Crystal record: PtAg3 (P63/mmc)

This crystal was derived from AuHg3 (P63/mmc) by replacing Hg by Mg, then replacing Au by Pt, then replacing Mg by Ag.

The geometry is from PBE (Quantum ESPRESSO, 60 Ry cutoff) under symmetry constraints. Values from the machine-learned potential PET-OMat-S follow a separate relaxation.

Computing times, on virtual CPUs of a shared server
Method | k-points | One run
PBE (Quantum ESPRESSO) | 7×7×8 | 1.7 min on 6 CPUs
r2SCAN (VASP) | 7×7×8 | not given
PET-OMat-S | n/a | under 1 s on 1 CPU
One run is the wall time to compute the 8-atom cell from scratch, at fixed geometry with those k-points, plus any analysis of its bands, orbitals and charges, which differs between methods.

The density of states is a broadened average over interpolated bands, and can be 20% or more from the value at the Fermi level itself.

The crystal is hexagonal (P63/mmc). Its primitive cell in JSON:
{"lattice_angstrom": [[4.9986, 2.8859, 0.0], [-4.9986, 2.8859, 0.0], [0.0, 0.0, 4.7533]], "species": ["Pt", "Pt", "Ag", "Ag", "Ag", "Ag", "Ag", "Ag"], "fractional": [[0.6667, 0.3333, 0.25], [0.3333, 0.6667, 0.75], [0.3363, 0.1682, 0.75], [0.8318, 0.1682, 0.75], [0.8318, 0.6637, 0.75], [0.6637, 0.8318, 0.25], [0.1682, 0.8318, 0.25], [0.1682, 0.3363, 0.25]]}

Method | Formation energy (eV/atom) | Volume per atom (Å³) | Bulk modulus (GPa) | Density of states at E_F (states/eV per atom)
PBE | 0.025 | 17.14 | n/a | 0.30
PET-OMat-S | 0.009 | 17.12 | 120 | n/a

It has no band gap in PBE.

At 0 K, PET-OMat-S finds no imaginary vibration in a supercell of 64 atoms. In PBE it is unstable against its elements.